Relaxed structures: PuNiC2

The amount of S in PuNiC2 was varied, by putting it in place of one C atom in cells of 32, 16 and 8 atoms. In each cell the atoms and the lattice relaxed.

PuNiC2 (Amm2), spin-polarized, relaxed in r2SCAN:
{"group": "Amm2", "cell": {"a": 3.71, "b": 4.484, "c": 6.092}, "sites": [["C", "4e", 0.5, 0.1532, 0.696], ["Ni", "2b", 0.5, 0, 0.3908], ["Pu", "2a", 0, 0, 0.0022]]}

S substituting for C in PuNiC2 (Amm2), 6.25% S, spin-polarized, relaxed in PBEsol:
32
Lattice="0 4.5537 6.0113 0 -4.5285 5.9926 7.183 -4.5411 -0.0094" pbc="T T T"
C 5.378 -2.957 1.168
C 1.796 -1.585 1.259
Ni 5.413 -4.522 2.334
Ni 1.796 -0.034 2.269
Pu 3.595 -2.279 2.995
C 1.796 -0.947 4.119
C 5.386 -5.225 4.172
C 1.796 -3.835 4.183
C 5.418 -3.828 4.176
C 5.389 -0.684 4.181
S 1.796 0.819 4.174
Ni 5.356 -6.799 5.325
Ni 5.418 -2.258 5.334
Ni 1.796 -2.324 5.39
Ni 1.796 2.425 5.469
Pu 7.175 -4.565 5.995
Pu 3.62 -4.504 5.967
Pu 3.6 -0.024 6.005
C 5.351 -6.084 7.16
C 1.796 -2.971 7.2
C 5.397 -2.945 7.17
C 1.796 -1.567 7.199
C 5.424 -1.542 7.17
C 1.796 1.575 7.242
Ni 5.361 -4.51 8.336
Ni 1.796 0.006 8.366
Pu 7.13 -6.736 8.928
Pu 3.645 -2.195 8.937
Pu 7.179 -2.267 8.997
C 5.357 -3.815 10.178
C 1.796 -0.669 10.206
Pu 7.155 -4.491 11.969

S substituting for C in PuNiC2 (Amm2), 12.5% S, spin-polarized, relaxed in PBEsol:
16
Lattice="-3.5931 4.5869 0.0174 3.5931 4.5869 0.0174 0 -0.0232 -6.0733" pbc="T T T"
C -1.797 2.945 -4.915
C 1.797 3.016 -4.756
C 1.797 6.127 -4.827
C -1.797 6.202 -4.828
Ni -1.797 4.542 -3.814
Ni 1.797 4.586 -3.651
Pu -0.054 2.329 -3.068
Pu 0.054 6.916 -3.051
C -1.797 3.612 -1.892
S -1.797 5.4 -1.852
C 1.797 3.893 -1.801
C 1.797 5.279 -1.813
Ni 1.797 6.793 -0.604
Ni 1.797 2.443 -0.529
Pu -0.002 4.574 0.01
Pu 0.002 9.16 0.027

S substituting for C in PuNiC2 (Amm2), 25% S, spin-polarized, relaxed in PBEsol:
8
Lattice="0 -4.6506 0.3082 3.5204 -2.5289 3.3919 -3.5204 2.1217 3.0836" pbc="T T T"
Ni 1.76 -4.606 2.513
Ni -1.76 -0.201 2.728
Pu 0.021 -2.391 3.371
Pu 3.499 -7.042 3.679
C -1.76 0.487 4.54
S 1.76 -4.396 4.622
C -1.76 -0.883 4.566
C 1.76 -6.081 5.115
